Relaxed structures: In5Ga3N8

In In5Ga3N8, one N atom in 16 (site 7 of 8) was replaced by C, P or S. All runs used one cell of 32 atoms, in which the atoms and the lattice relaxed.

In5Ga3N8 (Pm), relaxed in r2SCAN:
{"group": "Pm", "cell": {"a": 5.928, "b": 3.395, "c": 11.056, "beta": 90.14}, "sites": [["Ga", "1a", 0.3346, 0, 0.7477], ["Ga", "1a", 0.3397, 0, 0.2545], ["Ga", "1a", 0.6573, 0, 0.5022], ["In", "1a", 0.6624, 0, 0.0003], ["In", "1b", 0.1729, 0.5, 0.0003], ["In", "1b", 0.1744, 0.5, 0.5002], ["In", "1b", 0.8293, 0.5, 0.7424], ["In", "1b", 0.8316, 0.5, 0.2582], ["N", "1a", 0.3345, 0, 0.9236], ["N", "1a", 0.3542, 0, 0.4308], ["N", "1a", 0.6395, 0, 0.6789], ["N", "1a", 0.6468, 0, 0.1941], ["N", "1b", 0.1852, 0.5, 0.6953], ["N", "1b", 0.186, 0.5, 0.2002], ["N", "1b", 0.8151, 0.5, 0.4546], ["N", "1b", 0.8364, 0.5, 0.9368]]}

In5Ga3N8 (Pm), relaxed in r2SCAN+rVV10:
{"group": "Pm", "cell": {"a": 5.913, "b": 3.385, "c": 11.03, "beta": 90.15}, "sites": [["Ga", "1a", 0.3345, 0, 0.7476], ["Ga", "1a", 0.3396, 0, 0.2545], ["Ga", "1a", 0.6574, 0, 0.5021], ["In", "1a", 0.6624, 0, 0.0003], ["In", "1b", 0.173, 0.5, 0.0005], ["In", "1b", 0.1744, 0.5, 0.5002], ["In", "1b", 0.8293, 0.5, 0.7423], ["In", "1b", 0.8318, 0.5, 0.2582], ["N", "1a", 0.3345, 0, 0.9235], ["N", "1a", 0.3543, 0, 0.4307], ["N", "1a", 0.6393, 0, 0.6789], ["N", "1a", 0.6467, 0, 0.1941], ["N", "1b", 0.1852, 0.5, 0.6954], ["N", "1b", 0.186, 0.5, 0.2002], ["N", "1b", 0.8152, 0.5, 0.4547], ["N", "1b", 0.8367, 0.5, 0.9367]]}

C substituting for N (site 7 of 8) in In5Ga3N8 (Pm), 1 in 16, relaxed in r2SCAN:
32
Lattice="0 -6.7843 0 -5.9204 -3.3922 0.0058 0.0107 3.3922 -11.1399" pbc="T T T"
In -4.888 -5.086 -11.09
In -1.996 -3.392 -11.102
In -4.888 -1.699 -11.09
N -2.071 -3.392 -8.961
N -2.085 0 -8.988
N -4.817 -5.097 -8.883
N -4.817 -1.688 -8.883
Ga -3.897 -3.392 -8.295
Ga -3.901 0 -8.286
In -0.994 -1.692 -8.247
In -0.994 1.692 -8.247
N -3.811 -6.784 -6.338
N -3.809 -3.392 -6.346
N -1.09 -5.087 -6.08
N -1.09 -1.698 -6.08
In -4.882 -5.085 -5.576
In -4.882 -1.7 -5.576
Ga -2.021 -3.392 -5.539
Ga -2.016 0 -5.548
N -2.118 -6.784 -3.603
N -2.124 -3.392 -3.572
N -4.825 -8.494 -3.425
N -4.825 -5.075 -3.425
In -1.002 -5.095 -2.869
In -1.002 -1.69 -2.869
Ga -3.932 -6.784 -2.836
Ga -3.942 -3.392 -2.819
C -3.945 -6.784 -0.873
N -3.951 -3.392 -0.851
N -0.968 -5.095 -0.704
N -0.968 -1.69 -0.704
In -2.003 -3.392 0.003

C substituting for N (site 7 of 8) in In5Ga3N8 (Pm), 1 in 16, relaxed in PBEsol:
32
Lattice="0 -6.77 0 -5.906 -3.385 0.0057 0.0106 3.385 -11.1295" pbc="T T T"
In -4.875 -5.073 -11.077
In -1.993 -3.385 -11.091
In -4.875 -1.697 -11.077
In -1.987 0 -11.124
N -2.064 -3.385 -8.955
N -2.078 0 -8.981
N -4.806 -5.086 -8.88
N -4.806 -1.684 -8.88
Ga -3.891 -3.385 -8.289
Ga -3.894 0 -8.279
In -0.99 -1.689 -8.24
In -0.99 1.689 -8.24
N -3.805 -6.77 -6.332
N -3.803 -3.385 -6.34
N -1.086 -5.076 -6.079
N -1.086 -1.694 -6.079
In -4.873 -5.074 -5.568
In -4.873 -1.696 -5.568
Ga -2.014 -3.385 -5.535
Ga -2.01 0 -5.544
N -2.11 -6.77 -3.598
N -2.116 -3.385 -3.569
N -4.814 -8.475 -3.422
N -4.814 -5.065 -3.422
In -0.999 -5.084 -2.863
In -0.999 -1.686 -2.863
Ga -3.923 -6.77 -2.83
Ga -3.933 -3.385 -2.815
C -3.937 -6.77 -0.869
N -3.942 -3.385 -0.848
N -0.965 -5.084 -0.704
N -0.965 -1.686 -0.704

C substituting for N (site 7 of 8) in In5Ga3N8 (Pm), 1 in 16, relaxed in r2SCAN+rVV10:
32
Lattice="0 -6.7638 0 -5.9048 -3.3819 0.0061 0.0114 3.3819 -11.1148" pbc="T T T"
In -4.874 -5.07 -11.062
In -1.99 -3.382 -11.076
In -4.874 -1.693 -11.062
N -2.08 0 -8.969
N -4.804 -5.081 -8.863
N -2.065 -3.382 -8.941
N -4.804 -1.683 -8.863
Ga -3.888 -3.382 -8.277
Ga -3.891 0 -8.267
In -0.991 -1.687 -8.227
In -0.991 1.687 -8.227
N -3.8 -6.764 -6.325
N -3.798 -3.382 -6.333
N -1.086 -5.071 -6.065
N -1.086 -1.693 -6.065
In -4.869 -5.069 -5.563
In -4.869 -1.695 -5.563
Ga -2.015 -3.382 -5.526
Ga -2.01 0 -5.536
N -2.113 -6.764 -3.595
N -2.12 -3.382 -3.564
N -4.812 -8.468 -3.417
N -4.812 -5.06 -3.417
In -0.999 -5.08 -2.862
In -0.999 -1.684 -2.862
Ga -3.923 -6.764 -2.831
Ga -3.933 -3.382 -2.813
C -3.935 -6.764 -0.871
N -3.941 -3.382 -0.85
N -0.964 -5.079 -0.703
N -0.964 -1.684 -0.703
In -1.998 -3.382 0.003

C substituting for N (site 7 of 8) in In5Ga3N8 (Pm), 1 in 16, relaxed in HSE06:
32
Lattice="0 -6.7797 0 -5.9082 -3.3898 0.005 0.0092 3.3898 -11.1127" pbc="T T T"
In -4.882 -5.084 -11.064
In -1.99 -3.39 -11.074
In -4.882 -1.695 -11.064
In -1.989 0 -11.109
N -2.077 0 -8.966
N -4.814 -5.093 -8.866
N -2.063 -3.39 -8.94
N -4.814 -1.686 -8.866
Ga -3.892 -3.39 -8.277
Ga -3.895 0 -8.267
In -0.995 -1.692 -8.23
In -0.995 1.692 -8.23
N -3.81 -6.78 -6.318
N -3.808 -3.39 -6.326
N -1.083 -5.083 -6.072
N -1.083 -1.697 -6.072
In -4.873 -5.081 -5.564
In -4.873 -1.699 -5.564
Ga -2.015 -3.39 -5.526
Ga -2.01 0 -5.536
N -2.103 -6.78 -3.589
N -2.112 -3.39 -3.558
N -4.82 -8.488 -3.42
N -4.82 -5.071 -3.42
In -1 -5.091 -2.86
In -1 -1.689 -2.86
Ga -3.924 -6.78 -2.836
Ga -3.934 -3.39 -2.813
C -3.938 -6.78 -0.867
N -3.942 -3.39 -0.84
N -0.969 -5.09 -0.699
N -0.969 -1.69 -0.699

P substituting for N (site 7 of 8) in In5Ga3N8 (Pm), 1 in 16, relaxed in r2SCAN:
32
Lattice="0 -6.8578 0 -5.9725 -3.4289 0.0064 0.0119 3.4289 -11.2613" pbc="T T T"
In -4.998 -5.28 -11.101
In -1.881 -3.429 -11.141
In -4.998 -1.578 -11.101
N -2.117 0 -9.085
N -2.081 -3.429 -9.013
N -4.871 -5.167 -8.91
N -4.871 -1.691 -8.91
Ga -3.926 -3.429 -8.382
In -1.029 -1.7 -8.314
Ga -3.926 0 -8.326
In -1.029 1.7 -8.314
N -3.837 -6.858 -6.375
N -3.828 -3.429 -6.428
N -1.108 -5.138 -6.153
N -1.108 -1.72 -6.153
In -4.938 -5.118 -5.687
In -4.938 -1.74 -5.687
Ga -2.038 -3.429 -5.584
Ga -2.007 0 -5.624
N -2.083 -6.858 -3.687
N -2.127 -3.429 -3.599
N -4.871 -5.109 -3.536
N -4.871 -1.749 -3.536
Ga -3.961 -6.858 -3.168
In -0.996 -5.15 -2.877
Ga -3.97 -3.429 -2.853
In -0.996 -1.708 -2.877
P -4.01 -6.858 -0.923
N -3.983 -3.429 -0.869
N -0.975 -5.146 -0.701
N -0.975 -1.712 -0.701
In -2.021 -3.429 -0.012

P substituting for N (site 7 of 8) in In5Ga3N8 (Pm), 1 in 16, relaxed in PBEsol:
32
Lattice="0 -6.8439 0 -5.9573 -3.422 0.0075 0.0138 3.422 -11.2496" pbc="T T T"
In -4.984 -5.271 -11.084
In -1.883 -3.422 -11.131
In -4.984 -1.573 -11.084
N -2.108 0 -9.074
N -2.073 -3.422 -9.007
N -4.859 -5.157 -8.902
N -4.859 -1.687 -8.902
Ga -3.918 -3.422 -8.377
In -1.023 -1.698 -8.307
Ga -3.916 0 -8.316
In -1.023 1.698 -8.307
N -3.829 -6.844 -6.363
N -3.819 -3.422 -6.422
N -1.103 -5.127 -6.15
N -1.103 -1.717 -6.15
In -4.927 -5.106 -5.679
In -4.927 -1.738 -5.679
Ga -2.03 -3.422 -5.579
Ga -1.997 0 -5.62
N -2.069 -6.844 -3.681
N -2.116 -3.422 -3.594
N -4.858 -5.098 -3.531
N -4.858 -1.746 -3.531
Ga -3.948 -6.844 -3.173
In -0.99 -5.139 -2.868
In -0.99 -1.705 -2.868
Ga -3.958 -3.422 -2.847
P -4.011 -6.844 -0.928
N -3.971 -3.422 -0.865
N -0.974 -5.136 -0.699
N -0.974 -1.708 -0.699
In -2.014 -3.422 -0.006

P substituting for N (site 7 of 8) in In5Ga3N8 (Pm), 1 in 16, relaxed in r2SCAN+rVV10:
32
Lattice="0 -6.8368 0 -5.9554 -3.4184 0.007 0.0129 3.4184 -11.2361" pbc="T T T"
In -4.982 -5.264 -11.071
In -1.877 -3.418 -11.116
In -4.982 -1.573 -11.071
N -2.112 0 -9.066
N -2.075 -3.418 -8.993
N -4.857 -5.15 -8.887
N -4.857 -1.686 -8.887
Ga -3.916 -3.418 -8.364
In -1.026 -1.695 -8.295
Ga -3.915 0 -8.306
In -1.026 1.695 -8.295
N -3.824 -6.837 -6.359
N -3.815 -3.418 -6.415
N -1.104 -5.122 -6.139
N -1.104 -1.715 -6.139
In -4.924 -5.102 -5.675
In -4.924 -1.735 -5.675
Ga -2.031 -3.418 -5.57
Ga -1.999 0 -5.612
N -2.075 -6.837 -3.679
N -2.12 -3.418 -3.59
N -4.856 -5.092 -3.529
N -4.856 -1.744 -3.529
Ga -3.949 -6.837 -3.165
In -0.991 -5.134 -2.869
In -0.991 -1.702 -2.869
Ga -3.959 -3.418 -2.846
P -4.002 -6.837 -0.925
N -3.973 -3.418 -0.868
N -0.971 -5.13 -0.7
N -0.971 -1.707 -0.7
In -2.016 -3.418 -0.012

P substituting for N (site 7 of 8) in In5Ga3N8 (Pm), 1 in 16, relaxed in HSE06:
32
Lattice="0 -6.8611 0 -5.9577 -3.4305 0.0056 0.0103 3.4305 -11.2158" pbc="T T T"
In -4.988 -5.282 -11.067
In -1.885 -3.431 -11.105
In -4.988 -1.579 -11.067
N -2.069 -3.431 -8.979
N -2.105 0 -9.045
N -4.865 -5.171 -8.88
N -4.865 -1.691 -8.88
Ga -3.919 -3.431 -8.355
In -1.028 -1.703 -8.287
Ga -3.918 0 -8.295
In -1.028 1.703 -8.287
N -3.826 -3.431 -6.399
N -3.835 -6.861 -6.342
N -1.101 -5.141 -6.135
N -1.101 -1.72 -6.135
In -4.926 -5.12 -5.665
In -4.926 -1.741 -5.665
Ga -2.031 -3.431 -5.563
Ga -2 0 -5.602
N -2.068 -6.861 -3.665
N -2.112 -3.431 -3.578
N -4.862 -5.112 -3.524
N -4.862 -1.749 -3.524
Ga -3.95 -6.861 -3.154
In -0.992 -5.153 -2.859
In -0.992 -1.708 -2.859
Ga -3.959 -3.431 -2.835
P -4.01 -6.861 -0.911
N -3.975 -3.431 -0.854
N -0.979 -5.15 -0.692
N -0.979 -1.711 -0.692
In -2.015 -3.431 -0.015

S substituting for N (site 7 of 8) in In5Ga3N8 (Pm), 1 in 16, relaxed in r2SCAN:
32
Lattice="0 -6.8516 0 -5.9766 -3.4258 0.0053 0.0097 3.4258 -11.2893" pbc="T T T"
In -2.016 0 -11.271
In -5.029 -5.32 -11.112
In -1.81 -3.426 -11.142
In -5.029 -1.532 -11.112
N -2.12 0 -9.097
N -2.102 -3.426 -9.041
N -4.867 -5.146 -8.944
N -4.867 -1.705 -8.944
Ga -3.939 -3.426 -8.386
Ga -3.929 0 -8.35
In -1.027 -1.699 -8.327
In -1.027 1.699 -8.327
N -3.845 -6.852 -6.392
N -3.835 -3.426 -6.43
N -1.111 -5.135 -6.159
N -1.111 -1.717 -6.159
In -4.948 -5.115 -5.7
In -4.948 -1.737 -5.7
Ga -2.044 -3.426 -5.603
Ga -2.013 0 -5.644
N -2.098 -6.852 -3.685
N -2.139 -3.426 -3.624
N -4.87 -5.12 -3.524
N -4.87 -1.731 -3.524
Ga -3.973 -6.852 -3.236
In -1.006 -5.135 -2.908
Ga -3.965 -3.426 -2.87
In -1.006 -1.717 -2.908
S -3.99 -6.852 -0.917
N -3.974 -3.426 -0.886
N -0.977 -5.125 -0.729
N -0.977 -1.727 -0.729

S substituting for N (site 7 of 8) in In5Ga3N8 (Pm), 1 in 16, relaxed in PBEsol:
32
Lattice="0 -6.8386 0 -5.9615 -3.4193 0.006 0.011 3.4193 -11.2726" pbc="T T T"
In -2.009 0 -11.247
In -5.013 -5.304 -11.094
In -1.808 -3.419 -11.127
In -5.013 -1.534 -11.094
N -2.111 0 -9.082
N -2.093 -3.419 -9.03
N -4.855 -5.137 -8.934
N -4.855 -1.702 -8.934
Ga -3.931 -3.419 -8.377
In -1.021 -1.696 -8.317
Ga -3.921 0 -8.338
In -1.021 1.696 -8.317
N -3.838 -6.839 -6.379
N -3.827 -3.419 -6.421
N -1.107 -5.124 -6.154
N -1.107 -1.715 -6.154
In -4.937 -5.104 -5.689
In -4.937 -1.735 -5.689
Ga -2.035 -3.419 -5.595
Ga -2.004 0 -5.637
N -2.085 -6.839 -3.677
N -2.13 -3.419 -3.615
N -4.859 -5.108 -3.517
N -4.859 -1.731 -3.517
Ga -3.962 -6.839 -3.237
In -1.001 -5.125 -2.899
Ga -3.956 -3.419 -2.862
In -1.001 -1.714 -2.899
S -3.982 -6.839 -0.923
N -3.965 -3.419 -0.878
N -0.976 -5.113 -0.727
N -0.976 -1.725 -0.727

S substituting for N (site 7 of 8) in In5Ga3N8 (Pm), 1 in 16, relaxed in r2SCAN+rVV10:
32
Lattice="0 -6.83 0 -5.9597 -3.415 0.0056 0.0103 3.415 -11.2628" pbc="T T T"
In -2.01 0 -11.244
In -5.013 -5.302 -11.082
In -1.804 -3.415 -11.116
In -5.013 -1.528 -11.082
N -2.115 0 -9.077
N -2.097 -3.415 -9.02
N -4.853 -5.13 -8.921
N -4.853 -1.7 -8.921
Ga -3.929 -3.415 -8.366
In -1.023 -1.693 -8.307
Ga -3.919 0 -8.33
In -1.023 1.693 -8.307
N -3.833 -6.83 -6.376
N -3.823 -3.415 -6.416
N -1.108 -5.118 -6.144
N -1.108 -1.712 -6.144
In -4.934 -5.098 -5.687
In -4.934 -1.732 -5.687
Ga -2.037 -3.415 -5.589
Ga -2.006 0 -5.63
N -2.091 -6.83 -3.676
N -2.134 -3.415 -3.616
N -4.857 -5.103 -3.516
N -4.857 -1.727 -3.516
Ga -3.962 -6.83 -3.23
In -1.002 -5.118 -2.901
Ga -3.955 -3.415 -2.863
In -1.002 -1.712 -2.901
S -3.979 -6.83 -0.919
N -3.963 -3.415 -0.885
N -0.973 -5.108 -0.729
N -0.973 -1.722 -0.729

S substituting for N (site 7 of 8) in In5Ga3N8 (Pm), 1 in 16, relaxed in HSE06:
32
Lattice="0 -6.8495 0 -5.9667 -3.4248 0.0048 0.0088 3.4248 -11.2579" pbc="T T T"
In -2.011 0 -11.24
In -5.023 -5.316 -11.085
In -1.808 -3.425 -11.112
In -5.023 -1.533 -11.085
N -2.112 0 -9.072
N -2.095 -3.425 -9.017
N -4.867 -5.145 -8.927
N -4.867 -1.704 -8.927
Ga -3.936 -3.425 -8.364
In -1.027 -1.699 -8.308
Ga -3.926 0 -8.331
In -1.027 1.699 -8.308
N -3.845 -6.85 -6.369
N -3.836 -3.425 -6.407
N -1.104 -5.134 -6.149
N -1.104 -1.716 -6.149
In -4.94 -5.113 -5.685
In -4.94 -1.737 -5.685
Ga -2.038 -3.425 -5.589
Ga -2.007 0 -5.63
N -2.087 -6.85 -3.669
N -2.127 -3.425 -3.608
N -4.866 -5.12 -3.515
N -4.866 -1.73 -3.515
Ga -3.964 -6.85 -3.232
In -1.003 -5.133 -2.897
Ga -3.958 -3.425 -2.861
In -1.003 -1.717 -2.897
S -3.984 -6.85 -0.909
N -3.968 -3.425 -0.871
N -0.978 -5.124 -0.722
N -0.978 -1.725 -0.722
